Relaxed structures: Cu2HgGeSTe3

Films of Cu2HgGeSTe3 with (010) faces were cut to different thicknesses. Each has the bulk's composition, and bare surfaces. Indices refer to the conventional cell of the ordered crystal (Cm). The in-plane lattice was held at the bulk's, and all atoms relaxed.

The (010) surface of Cu2HgGeSTe3 (Cm), 4.2 Å film, relaxed in r2SCAN (VASP):
8
Lattice="7.2429 0.0043 0 -2.1481 6.8016 0 0 0 16.9949" pbc="T T F"
Te 2.259 5.289 6.353
Cu 3.262 3.23 7.284
Te 1.123 0.65 8.497
S 4.463 1.825 8.497
Hg 4.446 5.433 8.497
Ge 1.354 6.508 8.497
Cu 3.262 3.23 9.711
Te 2.259 5.289 10.642

The (010) surface of Cu2HgGeSTe3 (Cm), 4.2 Å film, relaxed in PBEsol (GPAW):
8
Lattice="7.1929 -0.0011 0 -2.1383 6.7518 0 0 0 16.9949" pbc="T T F"
Te 2.271 5.238 6.362
Cu 3.218 3.168 7.286
Te 1.123 0.69 8.497
S 4.454 1.799 8.497
Hg 4.361 5.457 8.497
Ge 1.331 6.439 8.497
Cu 3.218 3.168 9.709
Te 2.271 5.238 10.633

The (010) surface of Cu2HgGeSTe3 (Cm), 8.5 Å film, relaxed in r2SCAN (VASP):
16
Lattice="7.2429 0.0043 0 -2.1481 6.8016 0 0 0 21.2262" pbc="T T F"
Te 2.638 5.968 6.471
Cu 2.938 3.923 7.764
Te -1.322 6.446 8.007
Ge 3.426 0.087 8.446
Hg -1.135 3.911 8.904
S 3.658 2.316 8.984
Te 2.542 5.696 10.467
Cu 4.985 6.506 10.46
Te -0.005 2.293 10.759
Cu 2.438 3.103 10.766
S -1.038 5.715 12.242
Hg 3.561 0.512 12.323
Ge 5.973 3.49 12.781
Te 3.374 3.047 13.22
Cu 0.39 0.52 13.462
Te 0.091 2.565 14.755

The (010) surface of Cu2HgGeSTe3 (Cm), 8.5 Å film, relaxed in PBEsol (GPAW):
16
Lattice="7.1929 -0.0011 0 -2.1383 6.7518 0 0 0 21.2262" pbc="T T F"
Te 2.772 5.923 6.646
Te -1.438 6.395 7.911
Cu 2.981 3.93 8.027
Ge 3.329 0.038 8.527
Hg -1.227 3.9 8.901
S 3.696 2.257 9.15
Cu 4.934 6.473 10.396
Te 2.536 5.658 10.535
Te 0.008 2.282 10.691
Cu 2.407 3.098 10.83
S -0.969 5.634 12.076
Hg 3.438 0.523 12.325
Ge 5.857 3.413 12.699
Cu 0.453 0.555 13.2
Te 3.227 3.018 13.315
Te 0.245 2.548 14.58

The (010) surface of Cu2HgGeSTe3 (Cm), 12.7 Å film, relaxed in r2SCAN (VASP):
24
Lattice="7.2429 0.0043 0 -2.1481 6.8016 0 0 0 25.4576" pbc="T T F"
Te 2.483 6.017 6.228
Cu 2.885 3.959 7.44
Ge 3.53 0.086 8.34
Te -1.239 6.468 8.273
S 3.677 2.388 8.65
Hg 5.934 3.833 8.886
Cu 2.548 3.315 10.382
Te 2.607 5.868 10.43
Te 0.164 2.42 10.739
Cu 5.083 6.624 10.715
Hg 3.473 0.004 12.729
Te 3.604 2.858 12.729
Ge -1.116 3.619 12.729
S -1.271 5.916 12.729
Te 0.164 2.42 14.719
Cu 5.083 6.624 14.743
Te 2.607 5.868 15.028
Cu 2.548 3.315 15.076
Hg 5.934 3.833 16.571
S 3.677 2.388 16.807
Ge 3.53 0.086 17.118
Te -1.239 6.468 17.185
Cu 2.885 3.959 18.018
Te 2.483 6.017 19.229

The (010) surface of Cu2HgGeSTe3 (Cm), 12.7 Å film, relaxed in PBEsol (GPAW):
24
Lattice="7.1929 -0.0011 0 -2.1383 6.7518 0 0 0 25.4576" pbc="T T F"
Te 2.628 6.035 6.352
Cu 2.925 4.008 7.618
Te -1.27 6.408 8.264
Ge 3.495 0.052 8.405
S 3.659 2.353 8.744
Hg 5.831 3.8 8.953
Cu 2.497 3.291 10.419
Te 2.579 5.811 10.494
Te 0.156 2.371 10.732
Cu 5.032 6.54 10.706
Te 3.543 2.822 12.729
Ge -1.116 3.558 12.729
S -1.295 5.882 12.729
Hg 1.216 6.747 12.729
Te 0.156 2.371 14.726
Cu 5.032 6.54 14.751
Cu 2.497 3.291 15.039
Te 2.579 5.811 14.963
Hg 5.831 3.8 16.505
S 3.659 2.353 16.714
Ge 3.495 0.052 17.053
Te -1.27 6.408 17.193
Cu 2.925 4.008 17.84
Te 2.628 6.035 19.105
